Crystal record: TiNbGe2 (R-3m)

This crystal was modelled from TiNbC2 (R-3m; itself made from TiC by substitution) by replacing C by Ge.

Method
Structure relaxed by PBEsol in the program VASP. Relaxed separately: the machine-learned potential SevenNet-l3i5.

Computing times, on virtual CPUs of a shared server
Method | k-points | One run
PBEsol (VASP) | 12×12×12 | not given
r2SCAN (GPAW) | 12×12×12 | 10 min on 4 CPUs
SevenNet-l3i5 | n/a | under 1 s on 1 CPU
One run is the wall time to compute the 4-atom cell from scratch, at fixed geometry with those k-points, plus any analysis of its bands, orbitals and charges, which differs between methods.

The plasma energy is the unscreened one, from the bands' slopes on the Fermi surface, which was sampled on a fine grid of its own, and not on the k-mesh. It is not the plasmon's energy, which is shifted by transitions between bands. Among metals that have been measured, Drude fits to optical data mostly come within 10% of such values for simple and noble metals. They are up to about 40% lower for transition metals and their compounds, and lower still for strongly correlated ones. The mean over directions is a root mean square. The product ρλ of resistivity and mean free path follows from the Fermi surface alone, which was sampled on a fine grid of its own, and not on the k-mesh. It assumes one mean free path λ for all electrons, and gives neither ρ nor λ by itself. The smaller it is, the less resistivity a thin film's or wire's surfaces add. As a guide to real films it is rough: among metals that have been measured, fits to resistivity against thickness match it for some, and are larger for most, at times tenfold. The mean over directions is a harmonic one.

Structure
{"space_group": "R-3m (No. 166, hexagonal axes)", "abc_angstrom": [3.625, 3.625, 18.098], "angles": [90, 90, 120], "sites": [["Ge", "6c", 0, 0, 0.2522], ["Ti", "3a", 0, 0, 0], ["Nb", "3b", 0, 0, 0.5]]}

Stability
At 0 K, PBEsol finds no imaginary vibration at the zone centre, though SevenNet-l3i5 finds almost no stiffness against one strain.

Properties
Property | Method and value
Formation energy (eV/atom) | PBEsol gives −0.363, SevenNet-l3i5 gives −0.345
Volume per atom (Å³) | PBEsol gives 17.16, SevenNet-l3i5 gives 17.67
Drude plasma energy (mean over directions), in eV | PBEsol gives 3.72
Resistivity times mean free path, ρλ (mean over directions), in 10⁻¹⁶ Ω m² | PBEsol gives 13.5

It has no band gap in PBEsol, and the states at the Fermi level are mainly Nb d and Ti d.